Relaxed structures: Ag4Hg2Sn2SeS3Te4

Hydrostatic pressure was applied to Ag4Hg2Sn2SeS3Te4. The atoms and the lattice relaxed at each pressure.

Ag4Hg2Sn2SeS3Te4 (Cm), at 2 GPa, relaxed in PBEsol (VASP):
{"group": "Cm", "cell": {"a": 11.844, "b": 8.728, "c": 8.407, "beta": 90.96}, "sites": [["Ag", "4b", 0.0061, 0.2286, 0.7183], ["Ag", "4b", 0.0173, 0.2529, 0.2232], ["Hg", "2a", 0.2291, 0.5, 0.5449], ["Hg", "2a", 0.2383, 0, 0.0507], ["S", "2a", 0.1023, 0, 0.28], ["S", "2a", 0.112, 0.5, 0.2601], ["S", "2a", 0.1197, 0, 0.7603], ["Se", "2a", 0.0885, 0.5, 0.7804], ["Sn", "2a", 0.2266, 0.5, 0.0242], ["Sn", "2a", 0.2289, 0, 0.519], ["Te", "4b", 0.3629, 0.2509, 0.4699], ["Te", "4b", 0.3667, 0.2539, 0.9787]]}
